Relaxed structures: ZrTiO4

A uniaxial stress strained ZrTiO4 along [001]. Positive strain is tensile. Indices refer to the conventional cell of the ordered crystal (Pmmm). On the tetragonal axes of the simpler crystal in which Ti and Zr aren't told apart, [001] is of the type <110>. The atoms and the rest of the lattice relaxed, so that the only stress is the imposed one.

ZrTiO4 (Pmmm), unstable to distortion according to a learned potential, relaxed in r2SCAN (VASP):
{"group": "Pmmm", "cell": {"a": 3.126, "b": 6.689, "c": 6.729}, "sites": [["O", "2o", 0.5, 0.2934, 0], ["O", "2p", 0.5, 0.1843, 0.5], ["O", "2q", 0, 0, 0.1939], ["O", "2r", 0, 0.5, 0.3038], ["Ti", "1b", 0.5, 0, 0], ["Ti", "1c", 0, 0, 0.5], ["Zr", "1e", 0, 0.5, 0], ["Zr", "1h", 0.5, 0.5, 0.5]]}

ZrTiO4 (Pmmm), -1% uniaxial strain along [001], relaxed in r2SCAN (VASP):
{"group": "Pmmm", "cell": {"a": 3.137, "b": 6.662, "c": 6.683}, "sites": [["O", "2m", 0, 0.1941, 0], ["O", "2n", 0, 0.3042, 0.5], ["O", "2s", 0.5, 0, 0.2933], ["O", "2t", 0.5, 0.5, 0.1844], ["Ti", "1b", 0.5, 0, 0], ["Ti", "1e", 0, 0.5, 0], ["Zr", "1c", 0, 0, 0.5], ["Zr", "1h", 0.5, 0.5, 0.5]]}

ZrTiO4 (Pmmm), -1% uniaxial strain along [001], relaxed in PBE (VASP):
{"group": "Pmmm", "cell": {"a": 3.146, "b": 6.715, "c": 6.735}, "sites": [["O", "2m", 0, 0.1937, 0], ["O", "2n", 0, 0.3043, 0.5], ["O", "2s", 0.5, 0, 0.2938], ["O", "2t", 0.5, 0.5, 0.1845], ["Ti", "1b", 0.5, 0, 0], ["Ti", "1e", 0, 0.5, 0], ["Zr", "1c", 0, 0, 0.5], ["Zr", "1h", 0.5, 0.5, 0.5]]}

ZrTiO4 (Pmmm), +1% uniaxial strain along [001], relaxed in r2SCAN (VASP):
{"group": "Pmmm", "cell": {"a": 3.115, "b": 6.695, "c": 6.796}, "sites": [["O", "2o", 0.5, 0.2935, 0], ["O", "2p", 0.5, 0.1841, 0.5], ["O", "2q", 0, 0, 0.1934], ["O", "2r", 0, 0.5, 0.3035], ["Ti", "1b", 0.5, 0, 0], ["Ti", "1c", 0, 0, 0.5], ["Zr", "1e", 0, 0.5, 0], ["Zr", "1h", 0.5, 0.5, 0.5]]}

ZrTiO4 (Pmmm), +1% uniaxial strain along [001], relaxed in PBE (VASP):
{"group": "Pmmm", "cell": {"a": 3.123, "b": 6.749, "c": 6.851}, "sites": [["O", "2o", 0.5, 0.2942, 0], ["O", "2p", 0.5, 0.184, 0.5], ["O", "2q", 0, 0, 0.1928], ["O", "2r", 0, 0.5, 0.3037], ["Ti", "1b", 0.5, 0, 0], ["Ti", "1c", 0, 0, 0.5], ["Zr", "1e", 0, 0.5, 0], ["Zr", "1h", 0.5, 0.5, 0.5]]}

ZrTiO4 (Pmmm), +2% uniaxial strain along [001], relaxed in r2SCAN (VASP):
{"group": "Pmmm", "cell": {"a": 3.105, "b": 6.701, "c": 6.864}, "sites": [["O", "2o", 0.5, 0.2937, 0], ["O", "2p", 0.5, 0.1838, 0.5], ["O", "2q", 0, 0, 0.1929], ["O", "2r", 0, 0.5, 0.3033], ["Ti", "1b", 0.5, 0, 0], ["Ti", "1c", 0, 0, 0.5], ["Zr", "1e", 0, 0.5, 0], ["Zr", "1h", 0.5, 0.5, 0.5]]}

ZrTiO4 (Pmmm), +2% uniaxial strain along [001], relaxed in PBE (VASP):
{"group": "Pmmm", "cell": {"a": 3.113, "b": 6.755, "c": 6.919}, "sites": [["O", "2o", 0.5, 0.2944, 0], ["O", "2p", 0.5, 0.1838, 0.5], ["O", "2q", 0, 0, 0.1921], ["O", "2r", 0, 0.5, 0.3036], ["Ti", "1b", 0.5, 0, 0], ["Ti", "1c", 0, 0, 0.5], ["Zr", "1e", 0, 0.5, 0], ["Zr", "1h", 0.5, 0.5, 0.5]]}

ZrTiO4 (Pmmm), +2% uniaxial strain along [001], other dimensions held, relaxed in r2SCAN (VASP):
{"group": "Pmmm", "cell": {"a": 3.126, "b": 6.689, "c": 6.864}, "sites": [["O", "2o", 0.5, 0.2941, 0], ["O", "2p", 0.5, 0.1836, 0.5], ["O", "2q", 0, 0, 0.1928], ["O", "2r", 0, 0.5, 0.3037], ["Ti", "1b", 0.5, 0, 0], ["Ti", "1c", 0, 0, 0.5], ["Zr", "1e", 0, 0.5, 0], ["Zr", "1h", 0.5, 0.5, 0.5]]}

ZrTiO4 (Pmmm), +2% uniaxial strain along [001], other dimensions held, relaxed in PBE (VASP):
{"group": "Pmmm", "cell": {"a": 3.134, "b": 6.742, "c": 6.919}, "sites": [["O", "2o", 0.5, 0.2947, 0], ["O", "2p", 0.5, 0.1836, 0.5], ["O", "2q", 0, 0, 0.192], ["O", "2r", 0, 0.5, 0.3039], ["Ti", "1b", 0.5, 0, 0], ["Ti", "1c", 0, 0, 0.5], ["Zr", "1e", 0, 0.5, 0], ["Zr", "1h", 0.5, 0.5, 0.5]]}
